Relaxed structures: Co8In

Films of Co8In with (001) faces were cut to different thicknesses. Each has the bulk's composition, and bare surfaces. The in-plane lattice was held at the bulk's, and all atoms relaxed.

Co8In (I4/mmm), spin-polarized, relaxed in r2SCAN:
{"group": "I4/mmm", "cell": {"a": 7.678, "c": 3.607}, "sites": [["Co", "8h", 0.18, 0.18, 0.5], ["Co", "8i", 0, 0.3448, 0], ["In", "2a", 0, 0, 0]]}

The (001) surface of Co8In (I4/mmm), 3.6 Å film, spin-polarized, relaxed in PBEsol:
18
Lattice="7.5756 0 0 0 7.5756 0 0 0 14.7786" pbc="T T F"
In 3.788 3.788 5.877
Co 3.788 1.209 6.611
Co 1.209 3.788 6.611
Co 6.366 3.788 6.611
Co 3.788 6.366 6.611
Co 1.217 1.217 6.715
Co 6.359 1.217 6.715
Co 1.217 6.359 6.715
Co 6.359 6.359 6.715
Co 2.571 2.571 8.063
Co 5.005 2.571 8.063
Co 2.571 5.005 8.063
Co 5.005 5.005 8.063
Co 2.579 0 8.168
Co 4.997 0 8.168
Co 0 2.579 8.168
Co 0 4.997 8.168
In 0 0 8.901

The (001) surface of Co8In (I4/mmm), 3.6 Å film, spin-polarized, relaxed in r2SCAN:
18
Lattice="7.6772 0 0 0 7.6772 0 0 0 14.7786" pbc="T T F"
In 3.839 3.839 5.939
Co 3.839 1.22 6.573
Co 1.259 1.259 6.649
Co 6.418 1.259 6.649
Co 1.22 3.839 6.573
Co 6.457 3.839 6.573
Co 1.259 6.418 6.649
Co 6.418 6.418 6.649
Co 3.839 6.457 6.573
Co 2.579 2.579 8.129
Co 5.098 2.579 8.129
Co 2.579 5.098 8.129
Co 5.098 5.098 8.129
Co 2.618 0 8.206
Co 5.059 0 8.206
Co 0 2.618 8.206
Co 0 5.059 8.206
In 0 0 8.84

The (001) surface of Co8In (I4/mmm), 5.3 Å film, spin-polarized, relaxed in PBEsol:
27
Lattice="7.5756 0 0 0 7.5756 0 0 0 16.5572" pbc="T T F"
In 3.788 3.788 6.124
Co 1.39 1.39 6.543
Co 6.186 1.39 6.543
Co 1.39 6.186 6.543
Co 6.186 6.186 6.543
Co 3.788 1.184 6.627
Co 1.184 3.788 6.627
Co 6.391 3.788 6.627
Co 3.788 6.391 6.627
In 0 0 8.279
Co 2.58 0 8.279
Co 4.995 0 8.279
Co 2.495 2.495 8.279
Co 5.08 2.495 8.279
Co 0 2.58 8.279
Co 0 4.995 8.279
Co 2.495 5.08 8.279
Co 5.08 5.08 8.279
Co 3.788 1.184 9.931
Co 1.184 3.788 9.931
Co 6.391 3.788 9.931
Co 3.788 6.391 9.931
Co 1.39 1.39 10.014
Co 6.186 1.39 10.014
Co 1.39 6.186 10.014
Co 6.186 6.186 10.014
In 3.788 3.788 10.433

The (001) surface of Co8In (I4/mmm), 5.3 Å film, spin-polarized, relaxed in r2SCAN:
27
Lattice="7.6772 0 0 0 7.6772 0 0 0 16.5572" pbc="T T F"
In 3.839 3.839 6.138
Co 1.342 1.342 6.531
Co 6.335 1.342 6.531
Co 1.342 6.335 6.531
Co 6.335 6.335 6.531
Co 3.839 1.223 6.586
Co 1.223 3.839 6.586
Co 6.454 3.839 6.586
Co 3.839 6.454 6.586
In 0 0 8.279
Co 2.616 0 8.279
Co 5.062 0 8.279
Co 2.545 2.545 8.279
Co 5.132 2.545 8.279
Co 0 2.616 8.279
Co 0 5.062 8.279
Co 2.545 5.132 8.279
Co 5.132 5.132 8.279
Co 3.839 1.223 9.971
Co 1.342 1.342 10.026
Co 6.335 1.342 10.026
Co 1.223 3.839 9.971
Co 6.454 3.839 9.971
Co 1.342 6.335 10.026
Co 6.335 6.335 10.026
Co 3.839 6.454 9.971
In 3.839 3.839 10.42

The (001) surface of Co8In (I4/mmm), 7.1 Å film, spin-polarized, relaxed in PBEsol:
36
Lattice="7.5756 0 0 0 7.5756 0 0 0 18.3358" pbc="T T F"
In 3.788 3.788 6.164
Co 1.367 1.367 6.53
Co 6.209 1.367 6.53
Co 1.367 6.209 6.53
Co 6.209 6.209 6.53
Co 3.788 1.173 6.647
Co 1.173 3.788 6.647
Co 6.403 3.788 6.647
Co 3.788 6.403 6.647
Co 2.452 2.452 8.247
Co 5.124 2.452 8.247
Co 2.452 5.124 8.247
Co 5.124 5.124 8.247
In 0 0 8.27
Co 2.592 0 8.29
Co 4.984 0 8.29
Co 0 2.592 8.29
Co 0 4.984 8.29
Co 3.788 1.196 10.046
Co 1.196 3.788 10.046
Co 6.38 3.788 10.046
Co 3.788 6.38 10.046
Co 1.336 1.336 10.089
Co 6.24 1.336 10.089
In 3.788 3.788 10.065
Co 1.336 6.24 10.089
Co 6.24 6.24 10.089
Co 2.615 0 11.689
Co 4.961 0 11.689
Co 0 2.615 11.689
Co 0 4.961 11.689
Co 2.421 2.421 11.806
Co 5.155 2.421 11.806
Co 2.421 5.155 11.806
Co 5.155 5.155 11.806
In 0 0 12.172

The (001) surface of Co8In (I4/mmm), 7.1 Å film, spin-polarized, relaxed in r2SCAN:
36
Lattice="7.6772 0 0 0 7.6772 0 0 0 18.3358" pbc="T T F"
In 3.839 3.839 6.158
Co 1.32 1.32 6.507
Co 6.357 1.32 6.507
Co 1.32 6.357 6.507
Co 6.357 6.357 6.507
Co 3.839 1.211 6.591
Co 1.211 3.839 6.591
Co 6.466 3.839 6.591
Co 3.839 6.466 6.591
Co 2.475 2.475 8.233
Co 5.202 2.475 8.233
Co 2.475 5.202 8.233
Co 5.202 5.202 8.233
In 0 0 8.339
Co 2.624 0 8.276
Co 5.053 0 8.276
Co 0 2.624 8.276
Co 0 5.053 8.276
In 3.839 3.839 9.997
Co 3.839 1.214 10.059
Co 1.363 1.363 10.103
Co 6.314 1.363 10.103
Co 1.214 3.839 10.059
Co 6.463 3.839 10.059
Co 1.363 6.314 10.103
Co 6.314 6.314 10.103
Co 3.839 6.463 10.059
Co 2.628 0 11.745
Co 5.049 0 11.745
Co 0 2.628 11.745
Co 0 5.049 11.745
Co 2.518 2.518 11.829
Co 5.159 2.518 11.829
Co 2.518 5.159 11.829
Co 5.159 5.159 11.829
In 0 0 12.178
